Crystal record: Mn3O4 (F-43m)

This crystal was modelled from Fe3O4 (Fd-3m) by replacing Fe by Co, then replacing Co by Mn.

Method
We optimised the atoms and lattice with plane-wave PBE in VASP, keeping the symmetry. For comparison we relaxed it with the machine-learned potential CHGNet 0.3.0.

Computing times, on virtual CPUs of a shared server
Method | k-points | One run
PBE (VASP) | 7×7×7 | 2.9 min on 4 CPUs
CHGNet 0.3.0 | n/a | under 1 s on 1 CPU
One run is the wall time to compute the 14-atom cell from scratch, at fixed geometry with those k-points, plus any analysis of its bands, orbitals and charges, which differs between methods.

A machine-learned potential finds that this structure, once disturbed, distorts and gains at least 43 meV per atom. The relaxed crystal lies within 0.1 Å of the higher symmetry Fd-3m. In a test of crystals so near a higher symmetry, about one in twenty had stopped over 1 meV per atom short of its minimum. PBE often misses the gap of magnetic compounds like this one. The formation energy's elemental references include antiferromagnetic fcc Mn. The density of states is a broadened average over interpolated bands, and can be 20% or more from the value at the Fermi level itself. Bulk Mn3O4 was computed with one antiparallel order, which can lower its symmetry. At its relaxed geometry under PBE, the parallel order ends about 85 meV per magnetic atom higher, and no other order was tried.

Structure
The crystal is cubic, F-43m (No. 216), with a = 8.547 Å. Its sites are O 16e (0.137, 0.137, 0.363), 16e (0.114, 0.114, 0.886); Mn 4b (0, 0, 1/2), 16e (0.123, 0.123, 0.123), 4d (1/4, 1/4, 3/4).

Stability
At 0 K, CHGNet 0.3.0 finds it unstable, with imaginary vibration at the zone centre (down to 451i cm⁻¹).

Properties
Formation energy (eV/atom): PBE gives −1.590
Spin moment per atom (μB): PBE gives 1.14
Volume per atom (Å³): PBE gives 11.15, CHGNet 0.3.0 gives 11.79
Density of states within 0.4 eV of E_F (states/eV per atom): PBE gives 0.61

It has no band gap in PBE, and the states at the Fermi level are mainly Mn d and O p.

Experiment
A sample of this composition has been made, with a cell that fits I41/amd (Tackett et al., 2007).